Relaxed structures: Sc2PbSnO6

Biaxial strain was applied to Sc2PbSnO6 in the (0001) plane. Positive strain is tensile. Indices refer to the conventional cell of the ordered crystal (R3). The atoms and the rest of the lattice relaxed, so that the only stress is the imposed one.

Sc2PbSnO6 (R3), relaxed in HSE06 (our DFT code):
{"group": "R3", "cell": {"a": 5.531, "c": 14.733}, "sites": [["O", "9b", 0.007, 0.3337, 0.2913], ["O", "9b", 0.1057, 0.7469, 0.7816], ["Pb", "3a", 0, 0, 0.4843], ["Sc", "3a", 0, 0, 0.2223], ["Sc", "3a", 0, 0, 0.7127], ["Sn", "3a", 0, 0, 0.016]]}

Sc2PbSnO6 (R3), relaxed in SG4 (VASP):
{"group": "R3", "cell": {"a": 5.535, "c": 14.668}, "sites": [["O", "9b", 0.0108, 0.336, 0.2906], ["O", "9b", 0.1073, 0.7499, 0.7826], ["Pb", "3a", 0, 0, 0.4838], ["Sc", "3a", 0, 0, 0.2225], ["Sc", "3a", 0, 0, 0.7126], ["Sn", "3a", 0, 0, 0.0154]]}

Sc2PbSnO6 (R3), relaxed in optB88-vdW (VASP):
{"group": "R3", "cell": {"a": 5.575, "c": 14.759}, "sites": [["O", "9b", 0.0123, 0.3366, 0.2902], ["O", "9b", 0.1061, 0.7485, 0.7825], ["Pb", "3a", 0, 0, 0.4854], ["Sc", "3a", 0, 0, 0.2221], ["Sc", "3a", 0, 0, 0.7134], ["Sn", "3a", 0, 0, 0.0149]]}

Sc2PbSnO6 (R3), +1% biaxial strain in the (0001) plane, relaxed in HSE06 (our DFT code):
{"group": "R3", "cell": {"a": 5.586, "c": 14.605}, "sites": [["O", "9b", 0, 0.34, 0.0419], ["O", "9b", 0.0267, 0.5886, 0.5518], ["Pb", "3a", 0, 0, 0.5165], ["Sc", "3a", 0, 0, 0.2863], ["Sc", "3a", 0, 0, 0.7774], ["Sn", "3a", 0, 0, 0.9847]]}

Sc2PbSnO6 (R3), +1% biaxial strain in the (0001) plane, relaxed in PBEsol (our DFT code):
{"group": "R3", "cell": {"a": 5.583, "c": 14.518}, "sites": [["O", "9b", 0.0023, 0.3442, 0.0427], ["O", "9b", 0.0253, 0.5859, 0.5509], ["Pb", "3a", 0, 0, 0.5163], ["Sc", "3a", 0, 0, 0.2862], ["Sc", "3a", 0, 0, 0.7773], ["Sn", "3a", 0, 0, 0.9855]]}

Sc2PbSnO6 (R3), +1% biaxial strain in the (0001) plane, relaxed in r2SCAN (our DFT code):
{"group": "R3", "cell": {"a": 5.596, "c": 14.598}, "sites": [["O", "9b", 0.0077, 0.334, 0.2911], ["O", "9b", 0.1052, 0.7456, 0.7818], ["Pb", "3a", 0, 0, 0.4836], ["Sc", "3a", 0, 0, 0.2228], ["Sc", "3a", 0, 0, 0.7138], ["Sn", "3a", 0, 0, 0.0152]]}

Sc2PbSnO6 (R3), +1% biaxial strain in the (0001) plane, relaxed in SG4 (VASP):
{"group": "R3", "cell": {"a": 5.59, "c": 14.533}, "sites": [["O", "9b", 0.0106, 0.3357, 0.2907], ["O", "9b", 0.106, 0.7474, 0.7825], ["Pb", "3a", 0, 0, 0.483], ["Sc", "3a", 0, 0, 0.2228], ["Sc", "3a", 0, 0, 0.7136], ["Sn", "3a", 0, 0, 0.0147]]}

Sc2PbSnO6 (R3), +1% biaxial strain in the (0001) plane, relaxed in optB88-vdW (VASP):
{"group": "R3", "cell": {"a": 5.631, "c": 14.624}, "sites": [["O", "9b", 0.0122, 0.3364, 0.2903], ["O", "9b", 0.1049, 0.7461, 0.7824], ["Pb", "3a", 0, 0, 0.4846], ["Sc", "3a", 0, 0, 0.2225], ["Sc", "3a", 0, 0, 0.7144], ["Sn", "3a", 0, 0, 0.0142]]}

Sc2PbSnO6 (R3), +2% biaxial strain in the (0001) plane, relaxed in HSE06 (our DFT code):
{"group": "R3", "cell": {"a": 5.641, "c": 14.484}, "sites": [["O", "9b", 0.0004, 0.3399, 0.9582], ["O", "9b", 0.1037, 0.7426, 0.7814], ["Pb", "3a", 0, 0, 0.4828], ["Sc", "3a", 0, 0, 0.2228], ["Sc", "3a", 0, 0, 0.7147], ["Sn", "3a", 0, 0, 0.0148]]}

Sc2PbSnO6 (R3), +2% biaxial strain in the (0001) plane, relaxed in PBEsol (our DFT code):
{"group": "R3", "cell": {"a": 5.638, "c": 14.387}, "sites": [["O", "9b", 0.002, 0.3439, 0.0426], ["O", "9b", 0.0264, 0.5883, 0.551], ["Pb", "3a", 0, 0, 0.5171], ["Sc", "3a", 0, 0, 0.2852], ["Sc", "3a", 0, 0, 0.777], ["Sn", "3a", 0, 0, 0.9861]]}

Sc2PbSnO6 (R3), +2% biaxial strain in the (0001) plane, relaxed in r2SCAN (our DFT code):
{"group": "R3", "cell": {"a": 5.651, "c": 14.472}, "sites": [["O", "9b", 0.0073, 0.3336, 0.2912], ["O", "9b", 0.1042, 0.7434, 0.7817], ["Pb", "3a", 0, 0, 0.4828], ["Sc", "3a", 0, 0, 0.2232], ["Sc", "3a", 0, 0, 0.7148], ["Sn", "3a", 0, 0, 0.0145]]}

Sc2PbSnO6 (R3), +2% biaxial strain in the (0001) plane, relaxed in SG4 (VASP):
{"group": "R3", "cell": {"a": 5.645, "c": 14.401}, "sites": [["O", "9b", 0.0103, 0.3354, 0.2908], ["O", "9b", 0.1047, 0.745, 0.7824], ["Pb", "3a", 0, 0, 0.4823], ["Sc", "3a", 0, 0, 0.2231], ["Sc", "3a", 0, 0, 0.7146], ["Sn", "3a", 0, 0, 0.014]]}

Sc2PbSnO6 (R3), +2% biaxial strain in the (0001) plane, relaxed in optB88-vdW (VASP):
{"group": "R3", "cell": {"a": 5.687, "c": 14.494}, "sites": [["O", "9b", 0.0027, 0.3454, 0.0429], ["O", "9b", 0.0265, 0.5894, 0.551], ["Pb", "3a", 0, 0, 0.5161], ["Sc", "3a", 0, 0, 0.2846], ["Sc", "3a", 0, 0, 0.7772], ["Sn", "3a", 0, 0, 0.9865]]}

Sc2PbSnO6 (R3), +3% biaxial strain in the (0001) plane, relaxed in HSE06 (our DFT code):
{"group": "R3", "cell": {"a": 5.697, "c": 14.37}, "sites": [["O", "9b", 0.001, 0.3399, 0.9583], ["O", "9b", 0.1028, 0.7407, 0.7813], ["Pb", "3a", 0, 0, 0.482], ["Sc", "3a", 0, 0, 0.2231], ["Sc", "3a", 0, 0, 0.7157], ["Sn", "3a", 0, 0, 0.0142]]}

Sc2PbSnO6 (R3), +3% biaxial strain in the (0001) plane, relaxed in PBEsol (our DFT code):
{"group": "R3", "cell": {"a": 5.693, "c": 14.263}, "sites": [["O", "9b", 0.0102, 0.3348, 0.2908], ["O", "9b", 0.1036, 0.7428, 0.7822], ["Pb", "3a", 0, 0, 0.4823], ["Sc", "3a", 0, 0, 0.2233], ["Sc", "3a", 0, 0, 0.7158], ["Sn", "3a", 0, 0, 0.0133]]}

Sc2PbSnO6 (R3), +3% biaxial strain in the (0001) plane, relaxed in r2SCAN (our DFT code):
{"group": "R3", "cell": {"a": 5.707, "c": 14.353}, "sites": [["O", "9b", 0.0071, 0.3336, 0.3754], ["O", "9b", 0.0285, 0.592, 0.5518], ["Pb", "3a", 0, 0, 0.5179], ["Sc", "3a", 0, 0, 0.2842], ["Sc", "3a", 0, 0, 0.7765], ["Sn", "3a", 0, 0, 0.986]]}

Sc2PbSnO6 (R3), +3% biaxial strain in the (0001) plane, relaxed in SG4 (VASP):
{"group": "R3", "cell": {"a": 5.701, "c": 14.276}, "sites": [["O", "9b", 0.01, 0.3349, 0.291], ["O", "9b", 0.1035, 0.7428, 0.7823], ["Pb", "3a", 0, 0, 0.4815], ["Sc", "3a", 0, 0, 0.2234], ["Sc", "3a", 0, 0, 0.7156], ["Sn", "3a", 0, 0, 0.0134]]}

Sc2PbSnO6 (R3), +3% biaxial strain in the (0001) plane, relaxed in optB88-vdW (VASP):
{"group": "R3", "cell": {"a": 5.742, "c": 14.373}, "sites": [["O", "9b", 0.0118, 0.3357, 0.2905], ["O", "9b", 0.1026, 0.7418, 0.7822], ["Pb", "3a", 0, 0, 0.4832], ["Sc", "3a", 0, 0, 0.2231], ["Sc", "3a", 0, 0, 0.7164], ["Sn", "3a", 0, 0, 0.0129]]}

Sc2PbSnO6 (R3), +3% biaxial strain in the (0001) plane, other dimensions held, relaxed in HSE06 (our DFT code):
{"group": "R3", "cell": {"a": 5.697, "c": 14.732}, "sites": [["O", "9b", 0.0033, 0.3297, 0.2918], ["O", "9b", 0.1028, 0.7412, 0.7803], ["Pb", "3a", 0, 0, 0.4835], ["Sc", "3a", 0, 0, 0.2232], ["Sc", "3a", 0, 0, 0.7152], ["Sn", "3a", 0, 0, 0.0156]]}

Sc2PbSnO6 (R3), +3% biaxial strain in the (0001) plane, other dimensions held, relaxed in PBEsol (our DFT code):
{"group": "R3", "cell": {"a": 5.693, "c": 14.655}, "sites": [["O", "9b", 0.0011, 0.3424, 0.9576], ["O", "9b", 0.1039, 0.7436, 0.7811], ["Pb", "3a", 0, 0, 0.4845], ["Sc", "3a", 0, 0, 0.2231], ["Sc", "3a", 0, 0, 0.7153], ["Sn", "3a", 0, 0, 0.0148]]}

Sc2PbSnO6 (R3), +3% biaxial strain in the (0001) plane, other dimensions held, relaxed in r2SCAN (our DFT code):
{"group": "R3", "cell": {"a": 5.707, "c": 14.731}, "sites": [["O", "9b", 0.0075, 0.3364, 0.3751], ["O", "9b", 0.0279, 0.5912, 0.5528], ["Pb", "3a", 0, 0, 0.5163], ["Sc", "3a", 0, 0, 0.2848], ["Sc", "3a", 0, 0, 0.7766], ["Sn", "3a", 0, 0, 0.9846]]}

Sc2PbSnO6 (R3), +3% biaxial strain in the (0001) plane, other dimensions held, relaxed in SG4 (VASP):
{"group": "R3", "cell": {"a": 5.701, "c": 14.669}, "sites": [["O", "9b", 0.0011, 0.3422, 0.9578], ["O", "9b", 0.1039, 0.7437, 0.7812], ["Pb", "3a", 0, 0, 0.4836], ["Sc", "3a", 0, 0, 0.2232], ["Sc", "3a", 0, 0, 0.715], ["Sn", "3a", 0, 0, 0.0149]]}

Sc2PbSnO6 (R3), +3% biaxial strain in the (0001) plane, other dimensions held, relaxed in optB88-vdW (VASP):
{"group": "R3", "cell": {"a": 5.742, "c": 14.759}, "sites": [["O", "9b", 0.0001, 0.3429, 0.9573], ["O", "9b", 0.1029, 0.7425, 0.7811], ["Pb", "3a", 0, 0, 0.4855], ["Sc", "3a", 0, 0, 0.2228], ["Sc", "3a", 0, 0, 0.7159], ["Sn", "3a", 0, 0, 0.0144]]}
